Crystal record: CaMn2As2O10 (Fddd)

The starting structure is that of CaV2P2O10 (Fdd2), with V replaced by Mn, and P replaced by As.

VASP relaxed the atoms and the lattice in PBE+U, with PBE PAW potentials (O, Ca_pv, Mn_pv, As), a 520 eV cutoff, Gaussian smearing of 0.05 eV, U = 3.9 eV on Mn d and 4×4×4 k-points along the computed cell's own vectors. r2SCAN was run once at that geometry, with no U, from the same starting spins. The spins are collinear and spin–orbit coupling is left out, so no moment has an orbital part. An atom's moment is the part within a sphere round it, so the atoms' moments needn't add up to the cell's. In a test, such moments on V to Ni lay typically 0.2 to 0.4 μB from measured ordered moments. In a test, a search of spin orders like the one below ended with antiparallel spins for three in four known antiferromagnets, and with parallel ones for seven in eight ferromagnets.

Computing times, on virtual CPUs of a shared server
Method | k-points | Work | Runs | Total CPU time
PBE+U (VASP) | 4×4×4 | 1 cell of 30 atoms, relaxed | 6 | 9.4 h
r2SCAN (VASP) | 4×4×4 | 1 cell of 30 atoms, fixed geometry | 1 | 2.4 h
A total includes any relaxation, mostly from another method's geometry, and further runs for band edges, spin states, other properties or references, whose cells and meshes can differ.

A machine-learned potential finds that the relaxed structure, once disturbed, distorts and gains about 9 meV per atom or more. In a metal, r2SCAN tends to overstate moments. The PBE+U formation energy is against the pure elements, each relaxed by the same method but with no U on Mn. It includes the fitted corrections of Wang et al. (2021) that the Materials Project uses: −0.687 eV for each O and −1.668 eV for each Mn. In a test on known compounds, such values lay typically 0.05 eV per atom from measured enthalpies, and over 0.18 in one case of ten. It doesn't show whether the crystal is stable against other compounds.

The crystal is orthorhombic (Fddd). Its 30-atom cell in fractional coordinates:
a, b, c = 9.263, 6.949, 10.304 Å; α, β, γ = 61.35°, 41.18°, 77.47°
O 0.7169 0.4285 0.5792
O 0.1682 0.3417 0.6583
O 0.629 0.4058 0.3319
O 0.9746 0.6708 0.8215
O 0.0891 0.7853 0.207
O 0.1309 0.354 0.4082
O 0.5917 0.4182 0.0818
O 0.3417 0.1682 0.8318
O 0.4182 0.5917 0.9083
O 0.043 0.3314 0.1609
O 0.4285 0.7169 0.2754
O 0.3314 0.043 0.4647
O 0.7853 0.0891 0.9186
O 0.8418 0.1432 0.1191
O 0.354 0.1309 0.1068
O 0.1432 0.8418 0.896
O 0.6167 0.9181 0.8442
O 0.4058 0.629 0.6333
O 0.6708 0.9746 0.5331
O 0.9181 0.6167 0.621
Ca 0.0049 0.0049 0.4951
Ca 0.7549 0.7549 0.2451
Mn 0.3799 0.3799 0.8701
Mn 0.3799 0.3799 0.3701
Mn 0.3799 0.8799 0.8701
Mn 0.8799 0.3799 0.8701
As 0.5449 0.965 0.035
As 0.215 0.7949 0.7051
As 0.965 0.5449 0.4551
As 0.7949 0.215 0.285

Spin moments in μB, in the same order of atoms:
PBE+U: −0.06 −0.39 −0.04 −0.06 −0.06 −0.04 −0.39 −0.39 −0.39 −0.06 −0.06 −0.06 −0.06 −0.04 −0.04 −0.04 −0.04 −0.04 −0.06 −0.04 0.01 0.01 3.57 3.57 3.57 3.57 0.02 0.02 0.02 0.02
r2SCAN: −0.02 −0.20 −0.02 −0.02 −0.02 −0.02 −0.20 −0.20 −0.20 −0.02 −0.02 −0.02 −0.02 −0.02 −0.02 −0.02 −0.02 −0.02 −0.02 −0.02 0.01 0.01 3.21 3.21 3.21 3.21 0.02 0.02 0.02 0.02

Net spin moment of the 30-atom cell: PBE+U gives 12.00 μB, r2SCAN gives 12.00 μB
Formation energy: PBE+U gives −1.922 eV/atom
Volume: PBE+U gives 12.37 Å³ per atom

In PBE+U the state given has antiparallel spins that don't cancel, and no gap or one of under 0.1 eV. Its spins started with sizes of 5 μB on Mn. The crystal was first relaxed from a start with parallel spins, and two other patterns of signs were then tried at that geometry. The first state is the one given. The nearest other had antiparallel spins that cancel, and lay 52 meV per atom of Mn above it. An order that wasn't tried may lie lower. The relaxation kept the symmetry of the atoms and their starting spins. Any distortions of under 0.02 Å were then averaged out. The crystal started in the space group Fdd2 and ended in Fddd.